Computed properties of HfTa3C4 (Pm-3m)

This crystal was built from TaC (Fm-3m) by replacing 25% of the Ta by Hf in an ordered pattern.

How was it computed?
We optimised the atoms and lattice with plane-wave PBEsol in VASP, keeping the symmetry. For comparison we relaxed it with the machine-learned potential PET-OMAD-S.

Computing times, on virtual CPUs of a shared server
Method | k-points | One run
PBEsol (VASP) | 9×9×9 | 36 s on 1 CPU
PET-OMAD-S | n/a | under 1 s on 1 CPU
One run is the wall time to compute the 8-atom cell from scratch, at fixed geometry with those k-points, plus any analysis of its bands, orbitals and charges, which differs between methods.

PBEsol: This metal's shear constants change too much with the k-mesh or smearing to give. The formation energy's elemental references include diamond-cubic C. The thermal expansion is from quasi-harmonic theory to first order, for the perfect crystal. Against 85 measured crystals, PBEsol's mean coefficient was typically 8% off in insulators and 12% in metals, mostly too low, and one time in ten a quarter off or more. The phonons were computed in supercells, with k-meshes of their own and a smearing of 0.3 eV. The learned potential's expansion is only a rough guide: typically 10% off PBEsol's, and at times a third or more. A metal's electrons add a small part, which the learned potential leaves out. The heat capacity is that of harmonic phonons and any free electrons at the static lattice, with the work of expansion. Against 97 measured crystals, PBEsol's heat capacity was typically 1.5% off, and one time in ten 5% or more.

What does the calculation predict?
Formation energy (eV/atom): PBEsol gives −0.778, PET-OMAD-S gives −0.792
Volume per atom (Å³): PBEsol gives 11.22, PET-OMAD-S gives 11.20
Mean linear thermal expansion coefficient at 300 K (10⁻⁶/K): PBEsol gives 5.17, PET-OMAD-S gives 5.56
Heat capacity at constant pressure at 300 K (J/(K·mol of atoms)): PBEsol gives 18.6, PET-OMAD-S gives 18.6

It has no band gap in PBEsol, and the states at the Fermi level are mainly Ta d.

What is known of its stability?
At 0 K, PBEsol finds no imaginary vibration at the zone centre.

Where are the atoms?
The crystal is cubic (Pm-3m). Its primitive cell in POSCAR format:
HfTa3C4
1.0
-4.4769 0 0
0 0 4.4769
0 4.4769 0
C Hf Ta
4 1 3
Direct
0.5 0.5 0.5
0.5 0 0
0 0.5 0
0 0 0.5
0 0 0
0 0.5 0.5
0.5 0 0.5
0.5 0.5 0